Relaxed structures: TiNbRu4Al2

One point defect at a time was put into TiNbRu4Al2: Nb-on-Al antisite; Ru-on-Al antisite; Ti-on-Nb antisite. The perfect cell has 32 atoms. Its lattice was held, and the atoms relaxed.

A neutral Nb-on-Al antisite in TiNbRu4Al2 (R-3m), 32-atom cell, relaxed in PBEsol:
{"group": "R3m", "cell": {"a": 8.595, "c": 21.038}, "sites": [["Al", "3a", 0, 0, 0.2484], ["Al", "9b", 0.0002, 0.5001, 0.7513], ["Al", "9b", 0.0004, 0.5002, 0.2485], ["Nb", "3a", 0, 0, 0.0003], ["Nb", "3a", 0, 0, 0.7528], ["Nb", "9b", 0.0055, 0.5028, 0.9985], ["Ru", "3a", 0, 0, 0.1244], ["Ru", "3a", 0, 0, 0.376], ["Ru", "3a", 0, 0, 0.6255], ["Ru", "3a", 0, 0, 0.8745], ["Ru", "9b", 0.0017, 0.5008, 0.3753], ["Ru", "9b", 0.0023, 0.5012, 0.6248], ["Ru", "9b", 0.1673, 0.3346, 0.4582], ["Ru", "9b", 0.1675, 0.335, 0.2078], ["Ti", "3a", 0, 0, 0.5003], ["Ti", "9b", 0.17, 0.3401, 0.8348]]}

A neutral Ru-on-Al antisite in TiNbRu4Al2 (R-3m), 32-atom cell, relaxed in PBEsol:
{"group": "R3m", "cell": {"a": 8.595, "c": 21.038}, "sites": [["Al", "3a", 0, 0, 0.2485], ["Al", "9b", 0.1668, 0.3336, 0.0849], ["Al", "9b", 0.1668, 0.3337, 0.5818], ["Nb", "3a", 0, 0, 0], ["Nb", "9b", 0.001, 0.5005, 0.9997], ["Ru", "3a", 0, 0, 0.1244], ["Ru", "3a", 0, 0, 0.3763], ["Ru", "3a", 0, 0, 0.6241], ["Ru", "3a", 0, 0, 0.7508], ["Ru", "3a", 0, 0, 0.8736], ["Ru", "9b", 0.0021, 0.501, 0.6251], ["Ru", "9b", 0.1667, 0.3334, 0.7088], ["Ru", "9b", 0.1677, 0.3353, 0.4585], ["Ru", "9b", 0.168, 0.336, 0.2079], ["Ti", "3a", 0, 0, 0.5001], ["Ti", "9b", 0.1682, 0.3364, 0.834]]}

A neutral Ti-on-Nb antisite in TiNbRu4Al2 (R-3m), 32-atom cell, relaxed in PBEsol:
{"group": "R-3m", "cell": {"a": 8.595, "c": 21.038}, "sites": [["Al", "6c", 0, 0, 0.2484], ["Al", "18h", 0.002, 0.501, 0.751], ["Nb", "9e", 0, 0.5, 0], ["Ru", "6c", 0, 0, 0.1248], ["Ru", "6c", 0, 0, 0.3755], ["Ru", "18h", 0.0005, 0.5003, 0.1252], ["Ru", "18h", 0.0012, 0.5006, 0.6249], ["Ti", "3a", 0, 0, 0], ["Ti", "3b", 0, 0, 0.5], ["Ti", "9d", 0, 0.5, 0.5]]}
